Relaxed structures: BaLaAu4

In BaLaAu4, one Au atom in 20 (site 1 of 2) was replaced by Cu or Zn. All runs used one cell of 30 atoms, in which the atoms and the lattice relaxed.

BaLaAu4 (I-4m2), relaxed in PBEsol:
{"group": "I-4m2", "cell": {"a": 4.199, "c": 17.649}, "sites": [["Au", "4e", 0, 0, 0.4218], ["Au", "4f", 0, 0.5, 0.174], ["Ba", "2a", 0, 0, 0], ["La", "2d", 0, 0.5, 0.75]]}

BaLaAu4 (I-4m2), relaxed in HSE06:
{"group": "I-4m2", "cell": {"a": 4.272, "c": 17.895}, "sites": [["Au", "4e", 0, 0, 0.4217], ["Au", "4f", 0, 0.5, 0.1741], ["Ba", "2a", 0, 0, 0], ["La", "2d", 0, 0.5, 0.75]]}

Cu substituting for Au (site 1 of 2) in BaLaAu4 (I-4m2), 1 in 20, relaxed in r2SCAN:
30
Lattice="4.2662 8.556 0 -8.5326 4.278 0 2.1332 -6.417 8.7859" pbc="T T T"
Ba -4.266 4.278 0
Ba -4.251 8.562 0.018
Ba -0.016 8.55 0.018
Au 2.133 6.417 1.17
Au -2.145 2.14 1.35
Au -6.388 6.416 1.35
Au -2.119 6.388 1.46
Au -2.148 10.724 1.46
Au 0 2.139 3.035
Au 0.13 6.409 3.031
Au 4.137 6.424 3.031
Au -4.241 2.013 3.1
Au -4.292 6.543 3.1
La 2.123 -0.008 4.346
La -2.123 4.286 4.346
La -2.133 8.556 4.412
La -2.14 0.013 4.462
La 2.14 4.265 4.462
Au 0.087 -2.119 5.733
Au 0 2.139 5.742
Au -0.087 6.397 5.733
Au 4.26 1.929 5.811
Au -4.26 2.349 5.811
Au -0.038 -4.326 7.316
Au -4.228 0.048 7.316
Au -0.016 0.004 7.435
Cu 4.266 0 7.411
Au 0.016 4.274 7.435
Ba 2.123 -2.154 8.75
Ba -2.123 6.432 8.75

Cu substituting for Au (site 1 of 2) in BaLaAu4 (I-4m2), 1 in 20, relaxed in PBEsol:
30
Lattice="4.2039 8.4118 0 -8.4092 4.2066 0 2.1027 -6.3092 8.7224" pbc="T T T"
Ba -4.197 8.421 0.017
Ba -0.008 8.403 0.017
Au 2.102 6.309 1.194
Au -2.109 2.104 1.324
Au -6.3 6.308 1.324
Au -2.093 6.29 1.443
Au -2.112 10.535 1.443
Au 0 2.103 3.009
Au 0.111 6.331 3.02
Au 4.093 6.287 3.02
Au -4.169 1.993 3.075
Au -4.241 6.419 3.075
La 2.09 -0.007 4.291
La -2.09 4.213 4.291
La -2.108 0.012 4.438
La 2.108 4.194 4.438
La -2.103 8.412 4.389
Au 0.067 -2.07 5.696
Au 0 2.103 5.688
Au -0.068 6.276 5.696
Au 4.209 1.888 5.757
Au -4.209 2.318 5.757
Au -0.027 -4.259 7.265
Au -4.177 0.053 7.265
Au -0.018 0.016 7.396
Cu 4.204 0 7.387
Au 0.018 4.19 7.396
Ba -2.102 -2.103 8.717
Ba 2.091 -2.111 8.685
Ba -2.092 6.317 8.685

Cu substituting for Au (site 1 of 2) in BaLaAu4 (I-4m2), 1 in 20, relaxed in HSE06:
30
Lattice="4.2734 8.5609 0 -8.5468 4.2805 0 2.1367 -6.4207 8.8608" pbc="T T T"
Ba -4.262 8.566 0.017
Ba -0.011 8.556 0.017
Au 2.137 6.421 1.22
Au -2.145 2.139 1.363
Au -6.401 6.422 1.363
Au -2.127 6.402 1.448
Au -2.146 10.72 1.448
Au -4.253 2.048 3.122
Au 0 2.14 3.067
Au 0.098 6.427 3.066
Au 4.175 6.415 3.066
Au -4.294 6.513 3.122
La 2.123 -0.007 4.383
La -2.123 4.287 4.383
La -2.144 0.017 4.492
La 2.144 4.264 4.492
La -2.137 8.561 4.452
Au 0.052 -2.125 5.781
Au 4.273 1.954 5.843
Au 0 2.14 5.781
Au -4.273 2.327 5.843
Au -0.052 6.405 5.781
Au -0.027 -4.326 7.4
Au -4.246 0.046 7.4
Au -0.009 0.006 7.494
Cu 4.273 0 7.485
Au 0.009 4.274 7.494
Ba 2.126 -2.151 8.832
Ba -6.399 -2.129 8.832
Ba -2.137 -2.14 8.855

Zn substituting for Au (site 1 of 2) in BaLaAu4 (I-4m2), 1 in 20, relaxed in r2SCAN:
30
Lattice="4.2632 8.5968 0 -8.5242 4.2973 0 2.1305 -6.447 8.7876" pbc="T T T"
Ba -4.217 8.56 0.047
Ba -0.043 8.632 0.047
Au 2.132 6.447 1.096
Au -2.148 2.16 1.372
Au -6.376 6.435 1.372
Au -2.085 6.393 1.475
Au -2.176 10.799 1.475
Au 0.191 6.428 3.026
Au 4.073 6.467 3.026
Au -4.254 2.017 3.097
Au 0 2.149 3.056
Au -4.269 6.578 3.097
La 2.112 -0.006 4.333
La -2.111 4.304 4.333
La -2.13 8.596 4.397
La -2.139 0.01 4.475
La 2.14 4.288 4.475
Au 0.121 -2.139 5.726
Au -0.121 6.437 5.726
Au 4.266 1.99 5.803
Au 0 2.149 5.768
Au -4.266 2.308 5.803
Au -0.052 -4.332 7.333
Au -4.211 0.034 7.333
Zn 4.262 0 7.311
Au 0.031 -0.013 7.433
Au -0.03 4.311 7.433
Ba 2.145 -6.395 8.781
Ba 2.116 -2.201 8.781
Ba -2.131 -2.149 8.779

Zn substituting for Au (site 1 of 2) in BaLaAu4 (I-4m2), 1 in 20, relaxed in PBEsol:
30
Lattice="4.195 8.4575 0 -8.3865 4.227 0 2.0958 -6.3422 8.733" pbc="T T T"
Ba -4.154 8.416 0.048
Ba -0.037 8.497 0.048
Au 2.098 6.343 1.103
Au -2.105 2.132 1.352
Au -6.281 6.323 1.352
Au -2.045 6.295 1.456
Au -2.146 10.618 1.456
Au 0 2.114 3.043
Au 4.011 6.335 3.017
Au 0.185 6.351 3.017
Au -4.18 2.013 3.071
Au -4.205 6.442 3.071
La 2.08 -0.004 4.287
La -2.079 4.232 4.287
La -2.095 8.456 4.361
La -2.103 0.012 4.463
La 2.104 4.217 4.463
Au 0.109 -2.093 5.69
Au 0 2.114 5.729
Au -0.109 6.321 5.69
Au 4.209 1.971 5.754
Au -4.208 2.257 5.754
Au -0.041 -4.257 7.297
Au -4.153 0.028 7.297
Zn 4.194 0.001 7.278
Au 0.039 -0.007 7.402
Au -0.038 4.235 7.402
Ba 2.104 -6.294 8.728
Ba 2.088 -2.162 8.728
Ba -2.097 -2.115 8.72

Zn substituting for Au (site 1 of 2) in BaLaAu4 (I-4m2), 1 in 20, relaxed in HSE06:
30
Lattice="4.2742 8.5996 0 -8.5447 4.298 0 2.1353 -6.4488 8.8557" pbc="T T T"
Ba 0.015 0.051 0.004
Ba -0.014 4.249 0.004
Ba -4.229 8.558 0.049
Ba -0.041 8.639 0.049
Au 2.137 6.45 1.126
Au -2.149 2.159 1.386
Au -6.395 6.439 1.386
Au -2.09 6.402 1.469
Au -2.18 10.795 1.469
Au -4.27 2.052 3.116
Au 0 2.15 3.087
Au 0.174 6.443 3.057
Au -4.274 6.546 3.116
Au 4.101 6.456 3.057
La 2.113 -0.007 4.367
La -2.112 4.306 4.367
La -2.135 8.599 4.426
La -2.145 0.013 4.499
La 2.146 4.286 4.499
Au 0.093 -2.144 5.768
Au 4.283 2.011 5.833
Au 0 2.15 5.806
Au -4.282 2.288 5.833
Au -0.092 6.443 5.768
Au -0.041 -4.333 7.409
Au -4.233 0.033 7.409
Zn 4.273 0.001 7.37
Au 0.044 -0.013 7.491
Au -0.043 4.312 7.491
Ba -2.137 -2.15 8.841
